Relaxed structures: Ta5Ru

Superlattices of Ta5Ru and Nb5Ru were built with (010) interfaces. Each has n planes of Ta and then n of Nb, and n was varied. Each stands free: its atoms and lattice relaxed, so the two kinds of layer share one in-plane lattice. The two pure crystals are given unstrained, in the same structure.

Ta5Nb5Ru2 (P2/m), 1 + 1 superlattice, relaxed in PBEsol (VASP):
{"group": "P2/m", "cell": {"a": 6.439, "b": 3.226, "c": 10.182, "beta": 108.08}, "sites": [["Nb", "1a", 0, 0, 0], ["Nb", "2m", 0.1643, 0, 0.337], ["Nb", "2m", 0.3289, 0, 0.6651], ["Ru", "1d", 0.5, 0, 0], ["Ru", "1f", 0, 0.5, 0.5], ["Ta", "1h", 0.5, 0.5, 0.5], ["Ta", "2n", 0.1715, 0.5, 0.8363], ["Ta", "2n", 0.3351, 0.5, 0.1641]]}

Ta5Nb5Ru2 (P2/c), 2 + 2 superlattice, relaxed in PBEsol (VASP):
{"group": "P2/c", "cell": {"a": 6.437, "b": 6.457, "c": 10.215, "beta": 108.74}, "sites": [["Nb", "2e", 0, 0.3768, 0.25], ["Nb", "4g", 0.172, 0.3758, 0.587], ["Nb", "4g", 0.336, 0.3762, 0.9155], ["Ru", "2f", 0.5, 0.1222, 0.75], ["Ru", "2f", 0.5, 0.3723, 0.25], ["Ta", "2e", 0, 0.1267, 0.75], ["Ta", "4g", 0.1716, 0.1257, 0.086], ["Ta", "4g", 0.3357, 0.1259, 0.4136]]}

Nb5Ru (C2/m), relaxed in PBEsol (VASP):
{"group": "C2/m", "cell": {"a": 10.198, "b": 3.225, "c": 6.425, "beta": 108.55}, "sites": [["Nb", "2a", 0, 0, 0], ["Nb", "4i", 0.1626, 0.5, 0.8282], ["Nb", "4i", 0.1657, 0.5, 0.336], ["Ru", "2c", 0, 0, 0.5]]}
